Relaxed structures: CaTi2O4

The amount of P in CaTi2O4 was varied, by putting it in place of one Ti atom in cells of 42, 28 and 14 atoms. In each cell the atoms and the lattice relaxed.

P substituting for Ti in CaTi2O4 (Cmcm), 8.33% P, relaxed in r2SCAN:
42
Lattice="4.6444 4.8588 -0.0295 -4.6444 4.8588 -0.0295 0 -0.0608 10.0778" pbc="T T T"
O -1.263 5.126 0.054
O 4.359 5.126 0.054
Ti 0.12 3.72 0.579
Ti 2.976 3.72 0.579
O 1.548 2.189 1.012
P -3.096 3.523 1.002
O 0.289 7.364 1.047
O -1.837 2.505 1.077
Ca -1.518 6.026 2.434
Ca -0.03 1.167 2.464
O -3.096 4.215 2.469
O 0.003 4.214 2.482
O 3.094 4.214 2.482
Ca 1.548 5.889 2.646
O -1.535 2.205 3.932
O 1.548 2.153 3.922
O -0.013 7.063 3.903
Ti 0.012 3.578 4.373
Ti 3.084 3.578 4.373
Ti -3.096 3.593 4.477
O 1.548 4.81 4.934
O -1.534 4.776 5.032
O -0.014 9.635 5.002
Ti 0.004 5.974 5.609
Ti 3.093 5.974 5.609
Ti -3.096 5.979 5.666
O 1.548 7.36 6.043
O 0.016 2.513 6.093
O -1.564 7.372 6.063
Ca -1.547 3.693 7.439
Ca -0.001 8.552 7.409
O 0.037 5.371 7.486
O 3.059 5.371 7.486
Ca 1.548 3.473 7.618
O -3.096 5.407 7.668
O 1.548 7.413 8.735
O -0.16 2.617 9.023
O -1.388 7.476 8.994
Ti 0.117 6.129 9.226
Ti 2.979 6.129 9.226
Ti -3.096 5.61 9.627
O 1.548 4.88 9.975

P substituting for Ti in CaTi2O4 (Cmcm), 8.33% P, relaxed in PBEsol:
42
Lattice="4.5953 4.8397 -0.0224 -4.5953 4.8397 -0.0224 0 -0.046 10.0276" pbc="T T T"
O -1.267 5.087 0.047
O 4.331 5.087 0.047
Ti 0.111 3.705 0.585
Ti 2.953 3.705 0.585
O 1.532 2.197 1.04
P -3.064 3.525 0.96
O 0.264 7.327 1.041
O -1.796 2.487 1.063
Ca -1.506 5.998 2.429
Ca -0.025 1.158 2.451
O -3.064 4.198 2.454
O -0.001 4.196 2.475
O 3.064 4.196 2.475
Ca 1.532 5.863 2.642
O -1.521 2.206 3.905
O 1.532 2.156 3.905
O -0.011 7.046 3.883
Ti 0.009 3.57 4.35
Ti 3.055 3.57 4.35
Ti -3.064 3.574 4.448
O 1.532 4.795 4.93
O -1.523 4.764 5.021
O -0.008 9.603 4.998
Ti 0.002 5.967 5.597
Ti 3.061 5.967 5.597
Ti -3.064 5.972 5.659
O 1.532 7.341 6.037
O 0.013 2.514 6.075
O -1.545 7.353 6.052
Ca -1.526 3.69 7.422
Ca -0.006 8.53 7.4
O 0.039 5.369 7.462
O 3.025 5.369 7.462
Ca 1.532 3.497 7.577
O -3.064 5.404 7.61
O 1.532 7.427 8.722
O -0.107 2.584 8.984
O -1.425 7.424 8.962
Ti 0.125 6.104 9.206
Ti 2.938 6.104 9.206
Ti -3.064 5.668 9.554
O 1.532 4.863 9.935

P substituting for Ti in CaTi2O4 (Cmcm), 8.33% P, relaxed in HSE06:
42
Lattice="4.8327 4.7474 -0.0191 -4.8327 4.7474 -0.0191 0 -0.0386 9.9546" pbc="T T T"
O -0.202 0.325 0.134
O 1.611 4.782 0.077
O -1.409 5.073 0.115
Ti -0.031 3.7 0.489
Ti 3.252 3.7 0.489
O 1.611 2.17 0.906
P -3.222 3.418 0.966
O 0.344 7.183 1.041
O -1.955 2.436 1.06
Ca -0.025 1.213 2.439
O -3.222 4.126 2.425
Ca -1.586 5.96 2.42
O -0.044 4.145 2.468
O 3.265 4.145 2.468
Ca 1.611 5.721 2.595
O -1.61 2.148 3.907
O 1.611 2.11 3.885
O -0.001 6.896 3.888
Ti -3.222 3.549 4.432
Ti -0.015 3.554 4.364
Ti 3.237 3.554 4.364
O 1.611 4.698 4.867
O -1.61 4.67 5.004
O -0.001 9.418 4.985
Ti -3.222 5.842 5.527
Ti 0.005 5.822 5.512
Ti 3.217 5.822 5.512
O 0.01 2.464 5.992
O -1.621 7.212 5.973
O 1.611 7.208 5.961
Ca 0.027 8.333 7.338
Ca -1.638 3.586 7.357
O 0.038 5.221 7.418
O 3.183 5.221 7.418
Ca 1.611 3.348 7.505
O -3.222 5.33 7.644
O 1.611 7.181 8.689
O -0.248 2.626 8.902
O -1.363 7.373 8.883
Ti 0.113 5.923 9.158
Ti 3.109 5.923 9.158
Ti -3.222 5.508 9.573

P substituting for Ti in CaTi2O4 (Cmcm), 12.5% P, relaxed in r2SCAN:
28
Lattice="-1.521 4.9176 -0.0886 6.1364 0.0162 -0.0006 -3.0671 0.1747 -10.1513" pbc="T T T"
O 0.085 0.566 -10.153
Ti 0.003 4.169 -9.725
P -3.023 3.588 -9.104
O -1.789 2.464 -9.022
O 1.804 2.562 -9.047
Ca 0.01 1.418 -7.814
O -0.029 4.467 -7.781
O -3.022 4.258 -7.598
Ca 3.085 1.131 -7.447
O -1.501 2.306 -6.194
O 1.525 2.338 -6.203
Ti -0.004 3.744 -5.789
Ti 3.091 3.705 -5.657
O 1.547 4.988 -5.213
O -1.524 4.928 -5.131
Ti -1.511 1.237 -4.464
Ti 1.512 1.251 -4.47
O 0.011 2.672 -4.068
O 3.071 2.661 -4
O 1.554 0.64 -2.572
O 4.581 0.67 -2.579
Ca -1.507 3.795 -2.582
Ca 1.538 3.805 -2.609
O 0.067 2.604 -1.31
O 3.013 2.785 -1.057
Ti 1.38 1.296 -0.784
Ti 4.675 1.353 -0.801
O -0.036 0.11 -0.194

P substituting for Ti in CaTi2O4 (Cmcm), 12.5% P, relaxed in PBEsol:
28
Lattice="-1.5073 4.9094 -0.0755 6.0618 0.0103 0.0008 -3.0322 0.1506 -10.0895" pbc="T T T"
O 0.081 0.503 -10.076
Ti -0.003 4.102 -9.633
P -2.995 3.572 -9.084
O -1.743 2.442 -8.973
O 1.752 2.523 -8.986
Ca 0.008 1.372 -7.758
O -0.035 4.424 -7.706
O -2.987 4.258 -7.566
Ca 3.042 1.108 -7.403
O -1.484 2.297 -6.169
O 1.501 2.327 -6.172
Ti -0.013 3.722 -5.754
Ti 3.055 3.682 -5.634
O 1.521 4.962 -5.156
O -1.508 4.911 -5.084
Ti -1.495 1.238 -4.435
Ti 1.492 1.252 -4.437
O 3.031 2.641 -3.963
O 0.004 2.66 -4.025
O 4.527 0.661 -2.557
Ca -1.498 3.789 -2.557
Ca 1.514 3.795 -2.582
O 1.528 0.638 -2.55
O 0.049 2.616 -1.281
O 2.98 2.757 -1.048
Ti 1.369 1.291 -0.77
Ti 4.621 1.341 -0.791
O -0.036 0.099 -0.151

P substituting for Ti in CaTi2O4 (Cmcm), 12.5% P, relaxed in HSE06:
28
Lattice="-1.5486 4.8427 -0.0946 6.258 0.019 -0.0058 -3.1193 0.1861 -10.1061" pbc="T T T"
Ti 0.013 4.153 -9.703
P -3.078 3.554 -9.061
O -1.844 2.441 -8.976
O 1.87 2.535 -9.013
Ca 0.01 1.411 -7.725
O -0.015 4.424 -7.748
O -3.086 4.188 -7.55
Ca 3.147 1.153 -7.421
O -1.535 2.291 -6.123
O 1.564 2.317 -6.134
Ti 0.006 3.705 -5.73
Ti 3.155 3.671 -5.602
O -1.556 4.928 -5.251
O 3.14 0.126 -5.212
Ti 1.551 1.194 -4.459
Ti -1.541 1.188 -4.439
O 0.019 2.653 -4.063
O 3.142 2.632 -4.002
O 1.594 0.632 -2.615
O 4.681 0.667 -2.603
Ca 1.579 3.747 -2.582
Ca -1.521 3.717 -2.534
O 0.112 2.519 -1.282
O 3.058 2.734 -1.05
Ti 1.418 1.274 -0.756
Ti 4.755 1.309 -0.74
O -0.029 0.101 -0.26
O 3.191 0.367 -0.054

P substituting for Ti in CaTi2O4 (Cmcm), 25% P, relaxed in r2SCAN:
14
Lattice="-3.0003 0 0 -1.5001 4.9784 0.198 0 -0.4054 -11.0554" pbc="T T T"
O -1.5 0.66 -9.979
P -3 4.144 -9.183
Ca -3 1.436 -8.154
O -3 4.628 -7.607
O -1.5 2.349 -6.553
Ti -3 3.656 -5.843
O -3 -0.064 -5.439
Ti -1.5 1.089 -4.74
O -3 2.509 -4.277
O -1.5 0.407 -3.008
Ca -1.5 3.545 -2.588
O -3 2.209 -1.396
Ti -1.5 0.91 -1.079
O -1.5 4.736 -0.628

P substituting for Ti in CaTi2O4 (Cmcm), 25% P, relaxed in PBEsol:
14
Lattice="-2.9796 0 0 -1.4898 4.9447 0.1906 0 -0.3888 -10.9883" pbc="T T T"
O -1.49 0.705 -9.914
P -2.98 4.123 -9.178
Ca -2.98 1.415 -8.108
O -2.98 4.578 -7.579
O -1.49 2.323 -6.526
Ti -2.98 3.628 -5.821
O -2.98 -0.078 -5.381
Ti -1.49 1.097 -4.718
O -2.98 2.491 -4.24
O -1.49 0.417 -2.976
Ca -1.49 3.543 -2.582
O -2.98 2.215 -1.39
Ti -1.49 0.922 -1.072
O -1.49 4.707 -0.603

P substituting for Ti in CaTi2O4 (Cmcm), 25% P, relaxed in HSE06:
14
Lattice="-3.0112 0 0 -1.5056 4.9585 0.1826 0 -0.3702 -11.0358" pbc="T T T"
O -1.506 0.654 -9.974
P -3.011 4.135 -9.188
Ca -3.011 1.44 -8.051
O -3.011 4.612 -7.63
O -1.506 2.376 -6.501
Ti -3.011 3.691 -5.807
O -3.011 0.039 -5.566
Ti -1.506 1.076 -4.741
O -3.011 2.516 -4.277
O -1.506 0.404 -3.002
Ca -1.506 3.528 -2.595
O -3.011 2.193 -1.388
Ti -1.506 0.908 -1.079
O -1.506 4.731 -0.658
